Computed properties of NaNSe2 (Imm2)

NaNSe2 was modelled from NaNO2 (Imm2) by replacing O by Se.

We optimised the atoms and lattice with plane-wave PBE in VASP, keeping the symmetry. We then ran rSCAN (VASP) on the result.

Computing times, on virtual CPUs of a shared server
Method | k-points | One run
PBE (VASP) | 11×11×11 | 2.4 min on 1 CPU
rSCAN (VASP) | 11×11×11 | 4.3 min on 2 CPUs
One run is the wall time to compute the 4-atom cell from scratch, at fixed geometry with those k-points, plus any analysis of its bands, orbitals and charges, which differs between methods.

The cell's proportions changed by 40% as it relaxed. A machine-learned potential finds that this structure, once disturbed, distorts and gains at least 145 meV per atom.

The crystal is orthorhombic (Imm2). Its primitive cell in fractional coordinates:
a, b, c = 5.426, 5.426, 5.426 Å; α, β, γ = 121.07°, 94.12°, 114.34°
N 0.1541 0.1541 0
Se 0.2074 0.997 0.2104
Se 0.7866 0.997 0.7896
Na 0.563 0.563 0

Property | Method and value
Band gap (eV) | PBE gives 0.08, rSCAN gives 0.18
Formation energy (eV/atom) | PBE gives 0.194
Volume per atom (Å³) | PBE gives 29.02

The machine-learned potential MACE-MPA-0 has no result, as it relaxes the crystal to another structure.

In PBE it is unstable against its elements.